Tetragonal La2Ni3MnGa4 from first principles

This crystal was modelled from La2Ni3MnGe4 (P-4m2) by replacing Ge by Ga.

How was it computed?
r2SCAN: meta-GGA DFT (our DFT code), gave the structure
HSE06: hybrid DFT (our DFT code), relaxed for itself
PBEsol: plane-wave DFT (our DFT code), relaxed for itself

Computing times, on virtual CPUs of a shared AMD EPYC server
Method | k-points | One run
r2SCAN (our DFT code) | 7×7×3 | 2 min on 1 CPU
PBEsol (our DFT code) | 7×7×3 | 67 s on 1 CPU
MS-B86bl (VASP) | 7×7×3 | not given
r2SCAN (our DFT code, second run) | 7×7×3 | 94 s on 1 CPU
HSE06 (our DFT code) | 7×7×3 | 1.9 min on 8 CPUs
PBEsol+DMFT (w2dynamics) | 8×8×4 | not given
One run is the wall time to compute the 10-atom cell from scratch, at fixed geometry with those k-points, plus any analysis of its bands, orbitals and charges, which differs between methods. DMFT's k-points and times are for primitive cells, which can have fewer atoms, and one run covers its bands and all the iterations of its loop.

r2SCAN tends to overstate a metal's moments. The formation energy's elemental references include antiferromagnetic fcc Mn. HSE06 tends to make a metal's bands too wide and its moments too large, so a GGA is often nearer to measurement. Bulk La2Ni3MnGa4 was computed with parallel spins. At its relaxed geometry under PBEsol, the lower of two antiparallel starts ends within 15 meV per magnetic atom, so the true order is left open. That test may not hold for r2SCAN, which finds much larger moments.

Where are the atoms?
The crystal is tetragonal, P-4m2 (No. 115), with a = 4.193 Å, c = 10.231 Å. Its sites are Mn 1a (0, 0, 0); Ni 1b (1/2, 1/2, 0), 2g (1/2, 0, 0.3762); Ga 1c (1/2, 1/2, 1/2), 1d (0, 0, 1/2), 2g (1/2, 0, 0.1372); La 2g (0, 1/2, 0.2562).

What is known of its stability?
At 0 K, PBEsol finds no imaginary vibration at the zone centre, though the machine-learned potential PET-OMat-S finds a vibration that is very soft or unstable.

What does the calculation predict?
Property | Method and value
Formation energy (eV/atom) | r2SCAN gives −0.520, HSE06 gives −0.522, PBEsol gives −0.469
Spin moment per atom (μB) | r2SCAN gives 0.33, HSE06 gives 0.40, PBEsol gives 0.22
Volume per atom (Å³) | r2SCAN gives 17.99, HSE06 gives 18.36, PBEsol gives 17.16
Bulk modulus (GPa) | r2SCAN gives 95, PBEsol gives 101

It has no band gap in r2SCAN. It has none in HSE06 either. Dynamical mean-field theory (PBEsol+DMFT in w2dynamics; U = 6 eV and J = 0.76 eV on Mn d; U = 8.5 eV and J = 0.93 eV on Ni d; no 4f states) describes the paramagnet at 600 K. Such results depend on U and J. The paramagnet is a bad metal, in which d electrons of Mn scatter too strongly to form quasiparticles, so it has no mass enhancement. It has unscreened d moments of up to 3.3 μB.